Ca5As7P (Cm)

Ca5As7P was built from Ca5P8 (C2/m) by replacing 87.5% of the P by As in an ordered pattern.

Our DFT code relaxed the cell in r2SCAN, with our DFT code's soft PAW datasets, plane waves to 500 eV, Gaussian smearing of 0.02 eV. That geometry also served for the hybrid HSE06 (our DFT code). A copy was also relaxed with PBEsol (our DFT code).

Computing times, on virtual CPUs of a shared AMD EPYC server
Method | k-points | One run
r2SCAN (our DFT code) | 5×5×4 | 3.3 min on 1 CPU
PBEsol (our DFT code) | 5×5×4 | 2.2 min on 1 CPU
LAK (VASP) | 5×5×4 | not given
HSE06 (our DFT code) | 3×3×2 | 53 s on 2 CPUs
DSH (our DFT code) | 3×3×2 | 88 s on 2 CPUs
One run is the wall time to compute the 13-atom cell from scratch, at fixed geometry with those k-points, plus any analysis of its bands, orbitals and charges, which differs between methods. One run of DSH (our DFT code) leaves out the run for its permittivity.

The formation energy's elemental references include orthorhombic P.

Band gap (eV): r2SCAN gives 1.07, HSE06 gives 1.43, PBEsol gives 0.59
Formation energy (eV/atom): r2SCAN gives −1.020, PBEsol gives −0.847
Volume per atom (Å³): r2SCAN gives 24.98, PBEsol gives 24.24
Bulk modulus (GPa): PBEsol gives 49
Harmonic-mean electron mass (m_e): PBEsol gives 0.400
Harmonic-mean hole mass (m_e): r2SCAN gives 0.34, PBEsol gives 0.28

In r2SCAN the gap is indirect; the valence edge is mainly As p; the conduction edge is mainly As p and Ca d.

At 0 K, r2SCAN finds no imaginary vibration at the zone centre. Its r2SCAN energy of mixing from Ca5P8 and Ca5As8 in the C2/m structure is −11 meV/atom.

{"space_group": "Cm (No. 8)", "abc_angstrom": [7.152, 12.332, 7.746], "angles": [90, 108.04, 90], "sites": [["As", "2a", 0.2609, 0, 0.748], ["As", "2a", 0.7286, 0, 0.2558], ["P", "2a", 0.4437, 0, 0.3274], ["As", "2a", 0.5511, 0, 0.6586], ["As", "4b", 0.243, 0.3383, 0.7461], ["As", "4b", 0.2642, 0.1559, 0.2579], ["Ca", "2a", 0.999, 0, 0.9995], ["Ca", "4b", 0.0004, 0.3276, 0.9997], ["Ca", "4b", 0.0007, 0.1658, 0.5016]]}